Relaxed structures: SrFe2As2

One point defect at a time was put into SrFe2As2: Fe vacancy; As-on-Fe antisite; As vacancy. The perfect cell has 25 atoms. Its lattice was held, and the atoms relaxed.

A neutral Fe vacancy in SrFe2As2 (I4/mmm), 25-atom cell, relaxed in PBEsol (VASP):
{"group": "I-4", "cell": {"a": 8.785, "c": 11.264}, "sites": [["As", "4e", 0, 0, 0.356], ["As", "8g", 0.0948, 0.6888, 0.1591], ["As", "8g", 0.096, 0.6992, 0.8566], ["Fe", "2d", 0, 0.5, 0.75], ["Fe", "8g", 0.1023, 0.1932, 0.2496], ["Fe", "8g", 0.1052, 0.1998, 0.7503], ["Sr", "2a", 0, 0, 0], ["Sr", "8g", 0.1018, 0.699, 0.498]]}

A neutral As-on-Fe antisite in SrFe2As2 (I4/mmm), 25-atom cell, spin-polarized, relaxed in PBEsol (VASP):
{"group": "I-4", "cell": {"a": 8.785, "c": 11.264}, "sites": [["As", "2c", 0, 0.5, 0.25], ["As", "4e", 0, 0, 0.3577], ["As", "8g", 0.1039, 0.7006, 0.8526], ["As", "8g", 0.1102, 0.7235, 0.1304], ["Fe", "2d", 0, 0.5, 0.75], ["Fe", "8g", 0.0955, 0.1997, 0.7498], ["Fe", "8g", 0.0984, 0.2045, 0.2528], ["Sr", "2a", 0, 0, 0], ["Sr", "8g", 0.0949, 0.6986, 0.4977]]}
